Relaxed structures from a DFT study of Zr on Ge's site in Ge (Fd-3m)

They can include metastable forms and reference structures, such as a clean host or a free molecule. Learned potentials proposed many of the starting structures, and made any amorphous part.

A periodic cell (Ge53Zr), relaxed in r2SCAN:
54
Lattice="8.5147 -8.5147 0 8.5147 0 8.5147 0 -8.5147 8.5147" pbc="T T T"
Ge 7.777 -6.469 2.011
Ge 2.054 -0.738 2.016
Ge 4.924 -3.592 2.14
Ge 9.264 -10.664 3.573
Ge 6.363 -7.764 3.574
Ge 3.51 -5.004 3.572
Ge 7.798 -9.23 4.932
Ge 4.883 -6.422 5.018
Ge 10.652 -6.38 5.007
Ge 2.093 -3.63 5.018
Ge 7.734 -3.484 5.054
Ge 5.034 -0.782 5.055
Ge 9.172 -13.61 6.412
Ge 12.037 -10.688 6.404
Ge 6.38 -10.646 6.366
Ge 3.415 -7.853 6.41
Ge 9.203 -7.825 6.384
Ge 6.34 -4.992 6.404
Ge 7.77 -12.112 7.764
Ge 4.915 -9.255 7.764
Ge 10.634 -9.236 7.801
Ge 7.793 -6.394 7.802
Ge 13.478 -6.402 7.756
Ge 10.628 -3.551 7.76
Ge 5.06 -3.454 7.835
Ge 1.633 -6.875 7.867
Ge 8.106 -0.407 7.873
Ge 12.015 -13.528 8.941
Ge 15.069 -10.473 9.149
Ge 6.346 -13.498 9.222
Ge 3.534 -10.684 9.221
Ge 9.187 -10.679 9.189
Ge 6.351 -7.842 9.191
Ge 12.068 -7.806 9.208
Ge 9.223 -4.961 9.21
Zr 10.454 -15.092 10.534
Ge 10.654 -12.06 10.596
Ge 7.788 -9.242 10.613
Ge 13.533 -9.201 10.599
Ge 4.971 -6.376 10.6
Ge 10.627 -6.403 10.616
Ge 7.827 -3.493 10.597
Ge 14.902 -13.449 11.986
Ge 6.366 -10.665 12.033
Ge 12.092 -10.642 11.985
Ge 9.204 -7.825 12.04
Ge 12.154 -16.436 12.12
Ge 9.111 -13.392 12.116
Ge 13.49 -12.053 13.418
Ge 10.64 -9.281 13.402
Ge 7.748 -6.388 13.402
Ge 14.954 -16.331 14.913
Ge 12.089 -13.454 14.877
Ge 9.214 -10.591 14.917

A periodic cell (Ge53Zr, charge -2), relaxed in r2SCAN:
54
Lattice="8.5147 -8.5147 0 8.5147 0 8.5147 0 -8.5147 8.5147" pbc="T T T"
Ge 7.834 -6.53 1.973
Ge 2.012 -0.671 2.005
Ge 4.937 -3.584 2.14
Ge 9.258 -10.66 3.539
Ge 6.367 -7.775 3.536
Ge 3.515 -5.001 3.57
Ge 7.788 -9.24 4.916
Ge 10.631 -6.418 4.948
Ge 4.905 -6.435 4.996
Ge 2.084 -3.608 4.996
Ge 7.755 -3.491 5.085
Ge 5.046 -0.783 5.097
Ge 9.194 -13.578 6.428
Ge 6.365 -10.658 6.352
Ge 12.039 -10.714 6.421
Ge 3.442 -7.836 6.427
Ge 9.198 -7.834 6.372
Ge 6.323 -4.997 6.414
Ge 7.768 -12.092 7.763
Ge 4.925 -9.262 7.768
Ge 10.627 -9.243 7.793
Ge 1.597 -6.913 7.838
Ge 7.785 -6.408 7.795
Ge 13.472 -6.386 7.756
Ge 10.636 -3.555 7.76
Ge 4.996 -3.53 7.881
Ge 8.178 -0.315 7.951
Ge 11.924 -13.573 8.991
Ge 15.057 -10.486 9.081
Ge 6.365 -13.502 9.235
Ge 3.525 -10.672 9.241
Ge 9.168 -10.653 9.199
Ge 6.361 -7.858 9.205
Ge 12.065 -7.811 9.204
Ge 9.214 -4.966 9.206
Zr 10.519 -15.031 10.542
Ge 10.614 -11.999 10.577
Ge 7.777 -9.245 10.636
Ge 13.533 -9.224 10.581
Ge 5 -6.431 10.599
Ge 10.623 -6.406 10.617
Ge 7.802 -3.495 10.581
Ge 14.894 -13.459 11.971
Ge 12.084 -10.639 11.977
Ge 12.208 -16.461 12.113
Ge 9.105 -13.343 12.077
Ge 6.372 -10.674 12.072
Ge 9.206 -7.821 12.059
Ge 13.47 -12.069 13.405
Ge 10.662 -9.266 13.419
Ge 7.763 -6.357 13.414
Ge 12.053 -13.483 14.849
Ge 14.987 -16.307 14.944
Ge 9.225 -10.554 14.955

A periodic cell (Ge53Zr, charge -2, atomic moments summing to 1.1 μB), relaxed in r2SCAN:
54
Lattice="8.5147 -8.5147 0 8.5147 0 8.5147 0 -8.5147 8.5147" pbc="T T T"
Ge 2.006 -0.737 1.917
Ge 7.828 -6.473 2.019
Ge 4.929 -3.58 2.132
Ge 9.282 -10.649 3.535
Ge 6.375 -7.758 3.557
Ge 3.518 -4.996 3.575
Ge 7.807 -9.234 4.915
Ge 4.9 -6.427 5.015
Ge 10.593 -6.351 4.97
Ge 2.089 -3.6 5.003
Ge 7.709 -3.444 5.061
Ge 5.003 -0.727 5.052
Ge 6.383 -10.656 6.348
Ge 9.208 -13.588 6.41
Ge 12.05 -10.686 6.412
Ge 3.427 -7.836 6.419
Ge 9.213 -7.825 6.372
Ge 6.334 -4.978 6.416
Ge 10.636 -3.57 7.736
Ge 7.78 -12.108 7.762
Ge 4.919 -9.269 7.754
Ge 10.63 -9.242 7.804
Ge 7.797 -6.403 7.79
Ge 13.488 -6.392 7.757
Ge 1.639 -6.863 7.864
Ge 5.022 -3.492 7.871
Ge 8.182 -0.354 7.964
Ge 11.991 -13.559 8.978
Ge 15.066 -10.484 9.114
Ge 6.367 -13.498 9.243
Ge 3.523 -10.702 9.209
Ge 9.193 -10.687 9.211
Ge 6.365 -7.855 9.178
Ge 12.075 -7.81 9.212
Ge 9.219 -4.961 9.21
Zr 10.503 -15.065 10.555
Ge 10.619 -12.081 10.62
Ge 7.787 -9.246 10.616
Ge 13.539 -9.221 10.603
Ge 4.989 -6.411 10.558
Ge 10.625 -6.405 10.623
Ge 7.809 -3.495 10.601
Ge 12.14 -16.502 12.039
Ge 14.889 -13.477 11.972
Ge 12.074 -10.653 11.985
Ge 6.329 -10.627 12.052
Ge 9.201 -7.823 12.059
Ge 9.079 -13.378 12.176
Ge 13.481 -12.074 13.412
Ge 10.646 -9.281 13.426
Ge 7.75 -6.369 13.425
Ge 12.067 -13.49 14.852
Ge 14.985 -16.339 14.951
Ge 9.199 -10.57 14.956

A periodic cell (Ge53Zr, charge -4), relaxed in r2SCAN:
54
Lattice="8.5147 -8.5147 0 8.5147 0 8.5147 0 -8.5147 8.5147" pbc="T T T"
Ge 7.889 -6.608 1.854
Ge 1.915 -0.636 1.875
Ge 5.048 -3.471 2.185
Ge 9.342 -10.616 3.554
Ge 6.42 -7.681 3.554
Ge 3.613 -4.903 3.62
Ge 7.82 -9.208 4.905
Ge 10.62 -6.411 4.871
Ge 5.037 -6.32 5.038
Ge 2.202 -3.469 5.034
Ge 7.939 -3.519 5.047
Ge 5.02 -0.558 5.063
Ge 9.289 -13.453 6.381
Ge 6.398 -10.622 6.358
Ge 9.227 -7.799 6.384
Ge 3.554 -7.741 6.391
Ge 12.163 -10.603 6.483
Ge 6.412 -4.871 6.491
Ge 6.993 -1.518 6.864
Ge 7.805 -12.058 7.782
Ge 4.957 -9.224 7.786
Ge 10.648 -9.208 7.818
Ge 1.907 -6.582 7.82
Ge 7.813 -6.386 7.821
Ge 13.429 -6.26 7.854
Ge 10.766 -3.614 7.857
Ge 5.097 -3.408 8.041
Ge 11.995 -13.543 9.069
Ge 6.414 -13.448 9.302
Ge 9.23 -10.651 9.251
Ge 3.575 -10.625 9.304
Ge 6.367 -7.8 9.254
Ge 12.062 -7.775 9.273
Ge 9.252 -4.98 9.277
Ge 15.281 -10.271 9.476
Ge 10.624 -12.166 10.613
Ge 4.854 -6.401 10.614
Ge 7.805 -9.222 10.672
Ge 13.49 -9.17 10.714
Ge 10.676 -6.359 10.726
Ge 7.857 -3.55 10.714
Ge 11.956 -16.43 11.987
Ge 9.114 -13.6 11.977
Ge 14.856 -13.496 12.008
Ge 12.045 -10.682 12.008
Ge 9.228 -7.8 12.125
Ge 6.433 -10.59 12.21
Ge 13.471 -12.069 13.454
Ge 10.707 -9.24 13.478
Ge 7.795 -6.309 13.472
Ge 12.034 -13.515 14.866
Ge 15.02 -16.1 15.117
Ge 9.422 -10.577 15.089
Zr 8.548 -8.502 16.941

A periodic cell (Ge53Zr, charge -4, atomic moments summing to 1.1 μB), relaxed in r2SCAN:
54
Lattice="8.5147 -8.5147 0 8.5147 0 8.5147 0 -8.5147 8.5147" pbc="T T T"
Ge 8.104 -6.788 1.774
Ge 4.848 -3.62 1.864
Ge 10.042 -8.607 2.048
Ge 6.456 -7.73 3.494
Ge 3.543 -4.923 3.534
Ge 9.245 -10.492 3.553
Ge 4.983 -6.343 4.922
Ge 7.779 -3.558 4.868
Ge 4.922 -0.735 4.895
Ge 7.745 -9.207 5.005
Ge 10.635 -6.333 4.967
Ge 2.085 -3.531 4.95
Ge 9.219 -13.502 6.428
Ge 6.368 -10.658 6.428
Ge 12.039 -10.64 6.394
Ge 9.207 -7.768 6.402
Ge 3.55 -7.72 6.358
Ge 6.382 -4.922 6.401
Ge 13.46 -6.408 7.746
Ge 7.734 -12.139 7.82
Ge 5.028 -9.185 7.815
Ge 10.601 -9.229 7.825
Ge 7.851 -6.294 7.838
Ge 4.943 -3.527 7.845
Zr 2.084 -9.243 7.966
Ge 10.994 -3.443 8.115
Ge 7.866 -0.315 8.122
Ge 1.722 -6.484 8.15
Ge 11.971 -13.503 9.197
Ge 9.169 -10.679 9.237
Ge 14.919 -10.563 9.21
Ge 12.048 -7.805 9.247
Ge 6.403 -7.714 9.236
Ge 6.422 -13.683 9.288
Ge 9.286 -4.867 9.264
Ge 3.847 -9.907 9.958
Ge 7.743 -9.234 10.645
Ge 10.596 -12.1 10.674
Ge 13.475 -9.222 10.683
Ge 4.907 -6.352 10.658
Ge 10.603 -6.392 10.677
Ge 7.809 -3.464 10.675
Ge 11.954 -16.352 12.019
Ge 9.114 -13.619 11.986
Ge 6.259 -10.738 11.965
Ge 14.883 -13.448 12.061
Ge 12.022 -10.647 12.061
Ge 9.169 -7.819 12.082
Ge 13.442 -12.06 13.505
Ge 10.595 -9.253 13.46
Ge 7.752 -6.379 13.505
Ge 14.864 -16.386 14.909
Ge 9.145 -10.752 14.918
Ge 12.007 -13.453 14.968

A periodic cell (Ge53Zr, charge -3, atomic moments summing to 0.6 μB), relaxed in r2SCAN:
54
Lattice="8.5147 -8.5147 0 8.5147 0 8.5147 0 -8.5147 8.5147" pbc="T T T"
Ge 7.881 -6.572 1.921
Ge 1.952 -0.653 1.933
Ge 5.033 -3.491 2.173
Ge 9.34 -10.634 3.574
Ge 6.401 -7.683 3.575
Ge 3.598 -4.917 3.605
Ge 7.819 -9.21 4.911
Ge 10.63 -6.401 4.888
Ge 5.018 -6.321 5.034
Ge 7.906 -3.555 5.003
Ge 2.196 -3.493 5.03
Ge 4.97 -0.599 5.008
Ge 9.284 -13.466 6.39
Ge 6.4 -10.618 6.365
Ge 9.227 -7.8 6.379
Ge 3.544 -7.742 6.396
Ge 12.142 -10.629 6.469
Ge 6.39 -4.887 6.475
Ge 6.934 -1.577 7.078
Ge 7.81 -12.058 7.78
Ge 4.955 -9.217 7.785
Ge 10.648 -9.214 7.802
Ge 1.939 -6.552 7.843
Ge 7.807 -6.385 7.803
Ge 13.478 -6.3 7.834
Ge 10.731 -3.568 7.833
Ge 5.106 -3.399 8.013
Zr 0.098 -8.441 8.54
Ge 12.02 -13.52 9.077
Ge 9.232 -10.649 9.241
Ge 6.372 -7.799 9.242
Ge 12.073 -7.785 9.243
Ge 9.241 -4.965 9.243
Ge 6.426 -13.456 9.287
Ge 3.573 -10.622 9.289
Ge 15.398 -10.144 9.65
Ge 10.637 -12.149 10.603
Ge 4.871 -6.393 10.602
Ge 7.805 -9.222 10.659
Ge 13.472 -9.157 10.735
Ge 10.678 -6.353 10.678
Ge 7.867 -3.56 10.728
Ge 11.967 -16.399 11.981
Ge 9.148 -13.579 11.976
Ge 14.857 -13.499 12.015
Ge 12.043 -10.682 12.021
Ge 9.236 -7.79 12.084
Ge 6.425 -10.603 12.178
Ge 13.48 -12.064 13.461
Ge 10.698 -9.221 13.466
Ge 7.81 -6.32 13.46
Ge 12.05 -13.504 14.875
Ge 14.963 -16.192 14.987
Ge 9.346 -10.607 14.985

A periodic cell (Ge53Zr, charge -3, atomic moments summing to 1.7 μB), relaxed in r2SCAN:
54
Lattice="8.5147 -8.5147 0 8.5147 0 8.5147 0 -8.5147 8.5147" pbc="T T T"
Zr 8.496 -8.538 0.05
Ge 7.898 -6.541 1.891
Ge 1.975 -0.626 1.895
Ge 5.04 -3.476 2.188
Ge 9.338 -10.592 3.551
Ge 6.441 -7.687 3.551
Ge 3.608 -4.907 3.611
Ge 7.829 -9.199 4.922
Ge 10.639 -6.39 4.885
Ge 5.019 -6.342 5.02
Ge 2.174 -3.495 5.02
Ge 7.945 -3.515 5.018
Ge 5.003 -0.566 5.022
Ge 9.307 -13.474 6.422
Ge 6.416 -10.611 6.372
Ge 12.136 -10.6 6.448
Ge 9.243 -7.785 6.383
Ge 3.552 -7.722 6.421
Ge 6.424 -4.89 6.448
Ge 6.933 -1.582 6.937
Ge 7.818 -12.057 7.786
Ge 4.967 -9.212 7.787
Ge 10.658 -9.196 7.82
Ge 7.826 -6.372 7.819
Ge 13.478 -6.282 7.849
Ge 10.745 -3.558 7.845
Ge 1.894 -6.617 7.884
Ge 4.995 -3.514 7.955
Ge 11.965 -13.577 9.142
Ge 9.238 -10.641 9.243
Ge 6.382 -7.79 9.244
Ge 6.421 -13.436 9.3
Ge 3.59 -10.616 9.298
Ge 12.085 -7.769 9.258
Ge 9.257 -4.948 9.256
Ge 15.033 -10.511 9.407
Ge 10.641 -12.121 10.629
Ge 4.903 -6.388 10.632
Ge 7.822 -9.205 10.661
Ge 13.488 -9.167 10.723
Ge 10.691 -6.338 10.688
Ge 7.859 -3.546 10.722
Ge 11.976 -16.396 11.983
Ge 9.15 -13.569 11.981
Ge 14.887 -13.489 12.044
Ge 12.057 -10.656 12.042
Ge 9.254 -7.775 12.087
Ge 6.442 -10.585 12.176
Ge 13.492 -12.052 13.472
Ge 10.716 -9.198 13.471
Ge 7.833 -6.314 13.473
Ge 12.056 -13.492 14.881
Ge 15.011 -16.153 15.043
Ge 9.392 -10.541 15.036

A periodic cell (Ge53Zr, charge -1, atomic moments summing to 0.6 μB), relaxed in r2SCAN:
54
Lattice="8.5147 -8.5147 0 8.5147 0 8.5147 0 -8.5147 8.5147" pbc="T T T"
Ge 7.802 -6.486 2
Ge 2.038 -0.712 2.012
Ge 4.932 -3.585 2.14
Ge 9.265 -10.662 3.555
Ge 6.366 -7.762 3.553
Ge 3.514 -5 3.574
Ge 7.797 -9.23 4.918
Ge 4.894 -6.428 5.012
Ge 10.645 -6.39 4.978
Ge 2.087 -3.619 5.012
Ge 7.74 -3.487 5.07
Ge 5.034 -0.781 5.073
Ge 9.187 -13.602 6.418
Ge 12.041 -10.703 6.418
Ge 6.378 -10.648 6.358
Ge 3.422 -7.84 6.416
Ge 9.204 -7.826 6.375
Ge 6.328 -4.989 6.415
Ge 7.77 -12.109 7.76
Ge 4.915 -9.258 7.761
Ge 10.631 -9.238 7.798
Ge 7.79 -6.4 7.799
Ge 13.481 -6.394 7.757
Ge 10.633 -3.548 7.759
Ge 1.609 -6.9 7.853
Ge 5.024 -3.493 7.873
Ge 8.142 -0.366 7.907
Ge 11.968 -13.568 8.966
Ge 15.065 -10.477 9.109
Ge 6.356 -13.499 9.234
Ge 3.531 -10.677 9.235
Ge 9.182 -10.675 9.192
Ge 6.351 -7.847 9.194
Ge 12.068 -7.806 9.208
Ge 9.22 -4.961 9.208
Zr 10.473 -15.076 10.542
Ge 10.634 -12.045 10.589
Ge 7.786 -9.242 10.615
Ge 13.539 -9.212 10.589
Ge 4.98 -6.402 10.598
Ge 10.626 -6.403 10.619
Ge 7.815 -3.488 10.587
Ge 14.898 -13.453 11.973
Ge 12.088 -10.643 11.974
Ge 12.179 -16.445 12.116
Ge 9.106 -13.367 12.104
Ge 6.371 -10.663 12.051
Ge 9.204 -7.823 12.05
Ge 13.483 -12.058 13.41
Ge 10.655 -9.278 13.409
Ge 7.751 -6.37 13.406
Ge 14.971 -16.326 14.926
Ge 12.076 -13.466 14.867
Ge 9.215 -10.572 14.932

A periodic cell (Ge53Zr, charge -1, atomic moments summing to 0.6 μB), relaxed in r2SCAN:
54
Lattice="8.5147 -8.5147 0 8.5147 0 8.5147 0 -8.5147 8.5147" pbc="T T T"
Zr 7.976 -8.971 1.986
Ge 7.863 -6.319 1.998
Ge 2.119 -0.568 1.99
Ge 4.956 -3.479 2.128
Ge 3.523 -4.904 3.542
Ge 9.322 -10.701 3.578
Ge 6.248 -7.617 3.586
Ge 10.619 -6.33 4.9
Ge 7.775 -9.168 4.956
Ge 7.796 -3.452 4.978
Ge 4.982 -0.639 4.978
Ge 4.846 -6.289 5.076
Ge 2.137 -3.581 5.074
Ge 6.344 -10.603 6.337
Ge 9.197 -13.534 6.439
Ge 12.075 -10.582 6.4
Ge 3.414 -7.752 6.431
Ge 9.214 -7.735 6.36
Ge 6.364 -4.871 6.399
Ge 7.777 -12.016 7.743
Ge 4.929 -9.17 7.742
Ge 10.641 -3.463 7.749
Ge 10.623 -9.164 7.785
Ge 7.781 -6.326 7.782
Ge 13.49 -6.309 7.751
Ge 4.876 -3.555 7.852
Ge 1.719 -6.72 7.979
Ge 14.956 -10.517 8.961
Ge 11.874 -13.59 9.091
Ge 6.363 -13.401 9.22
Ge 3.547 -10.59 9.219
Ge 9.195 -10.604 9.193
Ge 6.343 -7.753 9.192
Ge 12.058 -7.717 9.185
Ge 9.234 -4.897 9.181
Ge 10.616 -12.063 10.57
Ge 7.787 -9.16 10.6
Ge 13.442 -9.15 10.59
Ge 4.886 -6.332 10.573
Ge 10.629 -6.322 10.611
Ge 7.794 -3.514 10.579
Ge 12.056 -16.303 12.045
Ge 9.162 -13.408 12.046
Ge 14.852 -13.429 11.968
Ge 12.038 -10.616 11.966
Ge 9.207 -7.743 12.04
Ge 6.38 -10.569 12.062
Ge 13.45 -12.015 13.4
Ge 10.661 -9.19 13.402
Ge 7.763 -6.289 13.405
Ge 14.954 -16.246 14.891
Ge 12.039 -13.428 14.856
Ge 9.219 -10.513 14.894
Ge 8.191 -8.764 16.303

A periodic cell (Ge127Zr), relaxed in r2SCAN:
128
Lattice="11.353 -11.353 0 11.353 0 11.353 0 -11.353 11.353" pbc="T T T"
Ge 10.657 -9.303 2.017
Ge 2.051 -0.696 2.021
Ge 7.796 -6.396 2.135
Ge 4.955 -3.555 2.136
Ge 12.11 -13.47 3.557
Ge 9.235 -10.594 3.555
Ge 6.376 -7.801 3.568
Ge 3.551 -4.976 3.569
Ge 10.654 -12.049 4.947
Ge 7.782 -9.223 4.988
Ge 13.509 -9.198 5.027
Ge 4.958 -6.394 4.992
Ge 2.129 -3.57 4.989
Ge 7.808 -3.545 4.973
Ge 10.574 -6.309 5.056
Ge 5.045 -0.778 5.057
Ge 12.066 -16.341 6.43
Ge 9.236 -13.467 6.38
Ge 14.886 -13.505 6.422
Ge 6.362 -10.637 6.429
Ge 12.058 -10.646 6.395
Ge 3.533 -7.818 6.407
Ge 9.199 -7.818 6.422
Ge 6.385 -4.967 6.396
Ge 10.637 -14.897 7.807
Ge 7.804 -12.067 7.807
Ge 13.488 -12.052 7.82
Ge 10.652 -9.217 7.82
Ge 16.335 -9.216 7.81
Ge 7.799 -6.371 7.832
Ge 13.489 -6.371 7.81
Ge 4.98 -3.552 7.831
Ge 10.652 -3.524 7.816
Ge 7.827 -0.7 7.816
Ge 4.9 -9.246 7.856
Ge 2.105 -6.451 7.857
Ge 9.228 -16.325 9.232
Ge 14.883 -16.327 9.225
Ge 6.379 -13.477 9.233
Ge 12.058 -13.479 9.23
Ge 17.757 -13.47 9.233
Ge 9.224 -10.647 9.229
Ge 14.913 -10.634 9.232
Ge 6.375 -7.82 9.226
Ge 12.07 -7.792 9.232
Ge 9.235 -4.948 9.234
Ge 12.026 -19.267 9.258
Ge 3.435 -10.672 9.259
Ge 10.64 -17.769 10.637
Ge 7.801 -14.905 10.641
Ge 13.484 -14.894 10.645
Ge 4.933 -12.062 10.635
Ge 10.646 -12.058 10.647
Ge 16.337 -12.05 10.647
Ge 7.809 -9.22 10.644
Ge 13.492 -9.213 10.644
Ge 19.171 -9.234 10.611
Ge 10.655 -6.368 10.648
Ge 16.329 -6.374 10.64
Ge 5.031 -6.319 10.629
Ge 13.47 -3.532 10.612
Ge 1.663 -9.681 10.708
Ge 7.894 -3.458 10.658
Ge 10.944 -0.405 10.688
Ge 14.898 -19.159 11.905
Ge 20.747 -13.311 11.987
Ge 9.209 -19.168 12.071
Ge 6.388 -16.316 12.077
Ge 12.061 -16.333 12.052
Ge 17.803 -16.255 12.071
Ge 3.538 -13.495 12.071
Ge 9.22 -13.484 12.059
Ge 14.909 -13.473 12.059
Ge 6.37 -10.642 12.051
Ge 12.069 -10.636 12.063
Ge 17.761 -10.629 12.066
Ge 9.231 -7.797 12.059
Ge 14.912 -7.793 12.066
Ge 12.076 -4.944 12.066
Zr 13.325 -20.734 13.35
Ge 13.517 -17.694 13.495
Ge 10.652 -14.901 13.468
Ge 16.352 -14.865 13.475
Ge 7.803 -12.052 13.467
Ge 13.489 -12.057 13.475
Ge 19.219 -12.038 13.454
Ge 5.011 -9.189 13.497
Ge 10.649 -9.216 13.475
Ge 16.329 -9.217 13.475
Ge 7.839 -6.354 13.476
Ge 13.488 -6.375 13.475
Ge 10.667 -3.486 13.453
Ge 17.768 -19.12 14.902
Ge 9.212 -16.306 14.883
Ge 14.939 -16.289 14.9
Ge 20.617 -16.277 14.884
Ge 6.4 -13.492 14.883
Ge 12.062 -13.478 14.891
Ge 17.78 -13.439 14.885
Ge 9.228 -10.643 14.891
Ge 14.905 -10.632 14.896
Ge 12.072 -7.798 14.897
Ge 14.999 -22.08 14.984
Ge 11.98 -19.061 14.984
Ge 16.343 -17.714 16.314
Ge 13.486 -14.898 16.297
Ge 19.175 -14.881 16.3
Ge 10.649 -12.056 16.312
Ge 16.336 -12.045 16.306
Ge 7.808 -9.22 16.297
Ge 13.477 -9.227 16.317
Ge 10.658 -6.367 16.305
Ge 20.57 -19.139 17.701
Ge 17.761 -16.295 17.735
Ge 9.23 -13.475 17.736
Ge 14.916 -13.486 17.702
Ge 12.059 -10.642 17.743
Ge 17.772 -21.976 17.76
Ge 14.937 -19.121 17.755
Ge 12.082 -16.287 17.76
Ge 19.165 -17.731 19.141
Ge 16.325 -14.891 19.142
Ge 13.485 -12.107 19.116
Ge 10.593 -9.218 19.115
Ge 20.617 -22.025 20.584
Ge 17.753 -19.144 20.579
Ge 14.912 -16.304 20.579
Ge 12.033 -13.438 20.586

A periodic cell (Ge127Zr, charge -2), relaxed in r2SCAN:
128
Lattice="11.353 -11.353 0 11.353 0 11.353 0 -11.353 11.353" pbc="T T T"
Ge 10.708 -9.369 1.987
Ge 2.018 -0.64 2.017
Ge 7.81 -6.394 2.131
Ge 4.964 -3.551 2.132
Ge 12.11 -13.469 3.527
Ge 9.237 -10.604 3.522
Ge 6.384 -7.801 3.563
Ge 3.554 -4.973 3.566
Ge 10.654 -12.054 4.924
Ge 7.799 -9.234 4.967
Ge 13.499 -9.222 4.967
Ge 4.96 -6.397 4.988
Ge 2.122 -3.557 4.969
Ge 7.817 -3.545 4.995
Ge 10.593 -6.322 5.054
Ge 5.047 -0.775 5.069
Ge 12.074 -16.338 6.406
Ge 9.239 -13.467 6.368
Ge 14.892 -13.516 6.423
Ge 6.367 -10.633 6.406
Ge 12.063 -10.648 6.373
Ge 3.538 -7.816 6.413
Ge 9.2 -7.819 6.417
Ge 6.385 -4.974 6.407
Ge 10.64 -14.903 7.794
Ge 7.802 -12.067 7.794
Ge 13.484 -12.054 7.807
Ge 10.655 -9.228 7.809
Ge 16.329 -9.217 7.807
Ge 2.1 -6.431 7.849
Ge 7.8 -6.385 7.841
Ge 13.49 -6.379 7.809
Ge 4.976 -3.561 7.844
Ge 4.919 -9.256 7.851
Ge 10.669 -3.508 7.86
Ge 7.848 -0.686 7.857
Ge 9.228 -16.326 9.227
Ge 14.887 -16.34 9.239
Ge 6.378 -13.478 9.229
Ge 12.059 -13.48 9.221
Ge 17.764 -13.483 9.25
Ge 9.224 -10.65 9.223
Ge 14.91 -10.641 9.231
Ge 6.368 -7.823 9.236
Ge 12.068 -7.801 9.232
Ge 9.226 -4.948 9.25
Ge 12.071 -19.244 9.28
Ge 3.457 -10.639 9.281
Ge 10.638 -17.768 10.627
Ge 7.802 -14.904 10.632
Ge 13.474 -14.901 10.643
Ge 4.935 -12.068 10.63
Ge 10.641 -12.066 10.643
Ge 7.802 -9.235 10.646
Ge 13.488 -9.222 10.648
Ge 19.187 -9.219 10.623
Ge 16.337 -6.369 10.635
Ge 13.485 -3.519 10.628
Ge 16.336 -12.054 10.652
Ge 1.613 -9.739 10.682
Ge 4.983 -6.375 10.658
Ge 10.654 -6.375 10.653
Ge 7.871 -3.487 10.696
Ge 11.003 -0.333 10.787
Ge 14.818 -19.203 11.88
Ge 20.737 -13.326 11.958
Ge 9.242 -19.179 12.098
Ge 6.397 -16.314 12.081
Ge 12.031 -16.316 12.05
Ge 17.768 -16.292 12.061
Ge 3.532 -13.471 12.103
Ge 9.216 -13.487 12.071
Ge 14.904 -13.482 12.063
Ge 6.379 -10.671 12.058
Ge 12.063 -10.645 12.069
Ge 17.769 -10.631 12.067
Ge 9.225 -7.806 12.065
Ge 14.915 -7.793 12.063
Ge 12.076 -4.942 12.069
Zr 13.377 -20.687 13.373
Ge 19.213 -12.065 13.447
Ge 10.647 -3.492 13.448
Ge 13.481 -17.648 13.46
Ge 10.64 -14.896 13.474
Ge 16.34 -14.888 13.48
Ge 7.806 -12.063 13.475
Ge 13.485 -12.064 13.484
Ge 5.03 -9.236 13.475
Ge 10.644 -9.225 13.486
Ge 16.33 -9.221 13.476
Ge 7.818 -6.37 13.48
Ge 13.487 -6.38 13.478
Ge 17.75 -19.152 14.89
Ge 11.968 -19.017 14.928
Ge 9.216 -16.308 14.903
Ge 14.912 -16.301 14.893
Ge 20.605 -16.291 14.871
Ge 6.405 -13.499 14.905
Ge 12.058 -13.483 14.906
Ge 17.767 -13.454 14.873
Ge 9.223 -10.65 14.908
Ge 14.905 -10.635 14.904
Ge 12.069 -7.802 14.905
Ge 15.051 -22.105 14.958
Ge 16.325 -17.734 16.301
Ge 13.49 -14.901 16.312
Ge 19.17 -14.888 16.291
Ge 10.652 -12.056 16.334
Ge 16.338 -12.058 16.304
Ge 7.803 -9.217 16.31
Ge 13.477 -9.229 16.326
Ge 10.647 -6.367 16.304
Ge 14.91 -19.149 17.737
Ge 20.578 -19.148 17.713
Ge 17.749 -16.308 17.72
Ge 14.909 -13.479 17.715
Ge 17.783 -21.984 17.781
Ge 12.076 -16.282 17.779
Ge 9.236 -13.474 17.772
Ge 12.066 -10.64 17.769
Ge 19.161 -17.731 19.134
Ge 16.327 -14.896 19.135
Ge 13.506 -12.089 19.147
Ge 10.619 -9.194 19.144
Ge 20.662 -22.011 20.626
Ge 17.755 -19.15 20.579
Ge 14.908 -16.302 20.58
Ge 12.042 -13.394 20.637
